Relaxed structures: Ge

A uniaxial stress strained pure Ge along [1-100]. Positive strain is tensile. The atoms and the rest of the lattice relaxed, so that the only stress is the imposed one.

Ge (P63/mmc), -3% uniaxial strain along [1-100], relaxed in r2SCAN (VASP):
{"group": "Cmcm", "cell": {"a": 4.028, "b": 6.709, "c": 6.616}, "sites": [["Ge", "8f", 0, 0.3313, 0.5639]]}

Ge (P63/mmc), -3% uniaxial strain along [1-100], relaxed in PBEsol (Quantum ESPRESSO):
{"group": "Cmcm", "cell": {"a": 4.032, "b": 6.717, "c": 6.603}, "sites": [["Ge", "8f", 0, 0.3311, 0.5637]]}

Ge (P63/mmc), -1.5% uniaxial strain along [1-100], relaxed in r2SCAN (VASP):
{"group": "Cmcm", "cell": {"a": 4.01, "b": 6.812, "c": 6.605}, "sites": [["Ge", "8f", 0, 0.3324, 0.5634]]}

Ge (P63/mmc), -1.5% uniaxial strain along [1-100], relaxed in PBEsol (Quantum ESPRESSO):
{"group": "Cmcm", "cell": {"a": 4.014, "b": 6.821, "c": 6.601}, "sites": [["Ge", "8f", 0, 0.3323, 0.5633]]}

Ge (P63/mmc), +1.5% uniaxial strain along [1-100], relaxed in r2SCAN (VASP):
{"group": "Cmcm", "cell": {"a": 3.983, "b": 7.02, "c": 6.584}, "sites": [["Ge", "8f", 0, 0.3342, 0.0625]]}

Ge (P63/mmc), +1.5% uniaxial strain along [1-100], relaxed in PBEsol (Quantum ESPRESSO):
{"group": "Cmcm", "cell": {"a": 3.984, "b": 7.029, "c": 6.58}, "sites": [["Ge", "8f", 0, 0.3342, 0.0624]]}

Ge (P63/mmc), +1.5% uniaxial strain along [1-100], relaxed in rSCAN (GPAW):
{"group": "Cmcm", "cell": {"a": 3.988, "b": 7.026, "c": 6.587}, "sites": [["Ge", "8f", 0, 0.334, 0.0625]]}

Ge (P63/mmc), +3% uniaxial strain along [1-100], relaxed in r2SCAN (VASP):
{"group": "Cmcm", "cell": {"a": 3.971, "b": 7.124, "c": 6.575}, "sites": [["Ge", "8f", 0, 0.3349, 0.0621]]}

Ge (P63/mmc), +3% uniaxial strain along [1-100], relaxed in PBEsol (Quantum ESPRESSO):
{"group": "Cmcm", "cell": {"a": 3.973, "b": 7.132, "c": 6.56}, "sites": [["Ge", "8f", 0, 0.3351, 0.0617]]}

Ge (P63/mmc), +3% uniaxial strain along [1-100], other dimensions held, relaxed in r2SCAN (VASP):
{"group": "Cmcm", "cell": {"a": 3.993, "b": 7.124, "c": 6.597}, "sites": [["Ge", "8f", 0, 0.3347, 0.0621]]}

Ge (P63/mmc), +3% uniaxial strain along [1-100], other dimensions held, relaxed in PBEsol (Quantum ESPRESSO):
{"group": "Cmcm", "cell": {"a": 3.998, "b": 7.132, "c": 6.591}, "sites": [["Ge", "8f", 0, 0.3348, 0.0617]]}
